Relaxed structures: CrFeAs2

Films of CrFeAs2 with (010) faces were cut to different thicknesses. Each has the bulk's composition, and bare surfaces. Indices refer to the conventional cell of the ordered crystal (Pmc21). The in-plane lattice was held at the bulk's, and all atoms relaxed.

The (010) surface of CrFeAs2 (Pmc21), 6.0 Å film, spin-polarized, relaxed in PBEsol (VASP):
8
Lattice="5.5101 0 0 0 3.2272 0 0 0 18.354" pbc="T T F"
Fe 5.399 1.614 6.867
As 3.805 0 7.177
As 1.752 1.614 8.12
Cr 0.064 0 8.813
Cr 2.82 0 9.541
As 4.507 1.614 10.234
As 1.05 0 11.177
Fe 2.644 1.614 11.487

The (010) surface of CrFeAs2 (Pmc21), 12.1 Å film, spin-polarized, relaxed in PBEsol (VASP):
16
Lattice="5.5101 0 0 0 3.2272 0 0 0 24.3985" pbc="T T F"
Fe 5.362 1.614 6.834
As 3.776 0 7.152
As 1.702 1.614 8.121
Cr 0.022 0 8.811
Cr 2.818 0 9.508
As 4.482 1.614 10.295
As 1.115 0 11.161
Fe 2.762 1.614 11.844
Fe 0.007 1.614 12.554
As 3.87 0 13.238
As 1.727 1.614 14.104
Cr 0.063 0 14.891
Cr 2.777 0 15.588
As 4.457 1.614 16.277
As 1.021 0 17.247
Fe 2.607 1.614 17.565

The (010) surface of CrFeAs2 (Pmc21), 18.1 Å film, spin-polarized, relaxed in PBEsol (VASP):
24
Lattice="5.5101 0 0 0 3.2272 0 0 0 30.443" pbc="T T F"
Fe 5.351 1.614 6.834
As 3.763 0 7.152
As 1.688 1.614 8.127
Cr 0.01 0 8.811
Cr 2.81 0 9.509
As 4.473 1.614 10.299
As 1.107 0 11.163
Fe 2.751 1.614 11.842
Fe 5.501 1.614 12.546
As 3.859 0 13.238
As 1.701 1.614 14.11
Cr 0.047 0 14.9
Cr 2.802 0 15.543
As 4.457 1.614 16.333
As 1.104 0 17.205
Fe 2.745 1.614 17.897
Fe 5.506 1.614 18.601
As 3.862 0 19.28
As 1.718 1.614 20.144
Cr 0.055 0 20.934
Cr 2.765 0 21.632
As 4.444 1.614 22.316
As 1.008 0 23.291
Fe 2.596 1.614 23.609
